Relaxed structures: Bi6TeSe5

Biaxial strain was applied to Bi6TeSe5 in the (0001) plane. Positive strain is tensile. Indices refer to the conventional cell of the ordered crystal (P3m1). The atoms and the rest of the lattice relaxed, so that the only stress is the imposed one.

Bi6TeSe5 (P3m1), relaxed in PBE+D3(BJ) (VASP):
{"group": "P3m1", "cell": {"a": 4.259, "c": 22.793}, "sites": [["Bi", "1a", 0, 0, 0.2862], ["Bi", "1a", 0, 0, 0.5349], ["Bi", "1b", "1/3", "2/3", 0.1237], ["Bi", "1b", "1/3", "2/3", 0.8879], ["Bi", "1c", "2/3", "1/3", 0.4573], ["Bi", "1c", "2/3", "1/3", 0.7054], ["Se", "1a", 0, 0, 0.0579], ["Se", "1b", "1/3", "2/3", 0.3539], ["Se", "1b", "1/3", "2/3", 0.6377], ["Se", "1c", "2/3", "1/3", 0.2062], ["Se", "1c", "2/3", "1/3", 0.9534], ["Te", "1a", 0, 0, 0.7955]]}

Bi6TeSe5 (P3m1), relaxed in PBE+D3 (CP2K):
{"group": "P3m1", "cell": {"a": 4.313, "c": 22.956}, "sites": [["Bi", "1a", 0, 0, 0.285], ["Bi", "1a", 0, 0, 0.5339], ["Bi", "1b", "1/3", "2/3", 0.1226], ["Bi", "1b", "1/3", "2/3", 0.8886], ["Bi", "1c", "2/3", "1/3", 0.4586], ["Bi", "1c", "2/3", "1/3", 0.7068], ["Se", "1a", 0, 0, 0.0576], ["Se", "1b", "1/3", "2/3", 0.3519], ["Se", "1b", "1/3", "2/3", 0.6399], ["Se", "1c", "2/3", "1/3", 0.205], ["Se", "1c", "2/3", "1/3", 0.9535], ["Te", "1a", 0, 0, 0.7965]]}

Bi6TeSe5 (P3m1), -0.5% biaxial strain in the (0001) plane, relaxed in PBE+D3(BJ) (VASP):
{"group": "P3m1", "cell": {"a": 4.237, "c": 22.926}, "sites": [["Bi", "1a", 0, 0, 0.2862], ["Bi", "1a", 0, 0, 0.535], ["Bi", "1b", "1/3", "2/3", 0.1238], ["Bi", "1b", "1/3", "2/3", 0.8877], ["Bi", "1c", "2/3", "1/3", 0.4574], ["Bi", "1c", "2/3", "1/3", 0.7054], ["Se", "1a", 0, 0, 0.0579], ["Se", "1b", "1/3", "2/3", 0.354], ["Se", "1b", "1/3", "2/3", 0.6377], ["Se", "1c", "2/3", "1/3", 0.2062], ["Se", "1c", "2/3", "1/3", 0.9533], ["Te", "1a", 0, 0, 0.7954]]}

Bi6TeSe5 (P3m1), -0.5% biaxial strain in the (0001) plane, relaxed in PBE+D3 (CP2K):
{"group": "P3m1", "cell": {"a": 4.292, "c": 23.094}, "sites": [["Bi", "1a", 0, 0, 0.285], ["Bi", "1a", 0, 0, 0.534], ["Bi", "1b", "1/3", "2/3", 0.1228], ["Bi", "1b", "1/3", "2/3", 0.8883], ["Bi", "1c", "2/3", "1/3", 0.4586], ["Bi", "1c", "2/3", "1/3", 0.7069], ["Se", "1a", 0, 0, 0.0577], ["Se", "1b", "1/3", "2/3", 0.3519], ["Se", "1b", "1/3", "2/3", 0.6399], ["Se", "1c", "2/3", "1/3", 0.2051], ["Se", "1c", "2/3", "1/3", 0.9532], ["Te", "1a", 0, 0, 0.7964]]}

Bi6TeSe5 (P3m1), -1% biaxial strain in the (0001) plane, relaxed in PBE+D3(BJ) (VASP):
{"group": "P3m1", "cell": {"a": 4.216, "c": 23.065}, "sites": [["Bi", "1a", 0, 0, 0.2862], ["Bi", "1a", 0, 0, 0.535], ["Bi", "1b", "1/3", "2/3", 0.1239], ["Bi", "1b", "1/3", "2/3", 0.8875], ["Bi", "1c", "2/3", "1/3", 0.4575], ["Bi", "1c", "2/3", "1/3", 0.7055], ["Se", "1a", 0, 0, 0.0579], ["Se", "1b", "1/3", "2/3", 0.3541], ["Se", "1b", "1/3", "2/3", 0.6376], ["Se", "1c", "2/3", "1/3", 0.2062], ["Se", "1c", "2/3", "1/3", 0.9533], ["Te", "1a", 0, 0, 0.7954]]}

Bi6TeSe5 (P3m1), -1% biaxial strain in the (0001) plane, relaxed in PBE+D3 (CP2K):
{"group": "P3m1", "cell": {"a": 4.27, "c": 23.233}, "sites": [["Bi", "1a", 0, 0, 0.2849], ["Bi", "1a", 0, 0, 0.5341], ["Bi", "1b", "1/3", "2/3", 0.123], ["Bi", "1b", "1/3", "2/3", 0.888], ["Bi", "1c", "2/3", "1/3", 0.4587], ["Bi", "1c", "2/3", "1/3", 0.707], ["Se", "1a", 0, 0, 0.0578], ["Se", "1b", "1/3", "2/3", 0.3519], ["Se", "1b", "1/3", "2/3", 0.6399], ["Se", "1c", "2/3", "1/3", 0.2051], ["Se", "1c", "2/3", "1/3", 0.9531], ["Te", "1a", 0, 0, 0.7964]]}

Bi6TeSe5 (P3m1), -1.5% biaxial strain in the (0001) plane, relaxed in PBE+D3(BJ) (VASP):
{"group": "P3m1", "cell": {"a": 4.194, "c": 23.199}, "sites": [["Bi", "1a", 0, 0, 0.2862], ["Bi", "1a", 0, 0, 0.5351], ["Bi", "1b", "1/3", "2/3", 0.124], ["Bi", "1b", "1/3", "2/3", 0.8873], ["Bi", "1c", "2/3", "1/3", 0.4575], ["Bi", "1c", "2/3", "1/3", 0.7056], ["Se", "1a", 0, 0, 0.0579], ["Se", "1b", "1/3", "2/3", 0.3541], ["Se", "1b", "1/3", "2/3", 0.6376], ["Se", "1c", "2/3", "1/3", 0.2062], ["Se", "1c", "2/3", "1/3", 0.9532], ["Te", "1a", 0, 0, 0.7954]]}

Bi6TeSe5 (P3m1), -1.5% biaxial strain in the (0001) plane, relaxed in PBE+D3 (CP2K):
{"group": "P3m1", "cell": {"a": 4.248, "c": 23.372}, "sites": [["Bi", "1a", 0, 0, 0.2849], ["Bi", "1a", 0, 0, 0.5342], ["Bi", "1b", "1/3", "2/3", 0.1232], ["Bi", "1b", "1/3", "2/3", 0.8878], ["Bi", "1c", "2/3", "1/3", 0.4587], ["Bi", "1c", "2/3", "1/3", 0.707], ["Se", "1a", 0, 0, 0.058], ["Se", "1b", "1/3", "2/3", 0.3519], ["Se", "1b", "1/3", "2/3", 0.6399], ["Se", "1c", "2/3", "1/3", 0.2052], ["Se", "1c", "2/3", "1/3", 0.9529], ["Te", "1a", 0, 0, 0.7963]]}

Bi6TeSe5 (P3m1), -1.5% biaxial strain in the (0001) plane, other dimensions held, relaxed in PBE+D3(BJ) (VASP):
{"group": "P3m1", "cell": {"a": 4.194, "c": 22.807}, "sites": [["Bi", "1a", 0, 0, 0.2862], ["Bi", "1a", 0, 0, 0.5356], ["Bi", "1b", "1/3", "2/3", 0.123], ["Bi", "1b", "1/3", "2/3", 0.8885], ["Bi", "1c", "2/3", "1/3", 0.4569], ["Bi", "1c", "2/3", "1/3", 0.7054], ["Se", "1a", 0, 0, 0.0561], ["Se", "1b", "1/3", "2/3", 0.355], ["Se", "1b", "1/3", "2/3", 0.6366], ["Se", "1c", "2/3", "1/3", 0.2057], ["Se", "1c", "2/3", "1/3", 0.9552], ["Te", "1a", 0, 0, 0.7959]]}

Bi6TeSe5 (P3m1), -1.5% biaxial strain in the (0001) plane, other dimensions held, relaxed in PBE+D3 (CP2K):
{"group": "P3m1", "cell": {"a": 4.248, "c": 22.958}, "sites": [["Bi", "1a", 0, 0, 0.2853], ["Bi", "1a", 0, 0, 0.5344], ["Bi", "1b", "1/3", "2/3", 0.1221], ["Bi", "1b", "1/3", "2/3", 0.8891], ["Bi", "1c", "2/3", "1/3", 0.4581], ["Bi", "1c", "2/3", "1/3", 0.7065], ["Se", "1a", 0, 0, 0.056], ["Se", "1b", "1/3", "2/3", 0.3533], ["Se", "1b", "1/3", "2/3", 0.6384], ["Se", "1c", "2/3", "1/3", 0.2048], ["Se", "1c", "2/3", "1/3", 0.9552], ["Te", "1a", 0, 0, 0.7967]]}
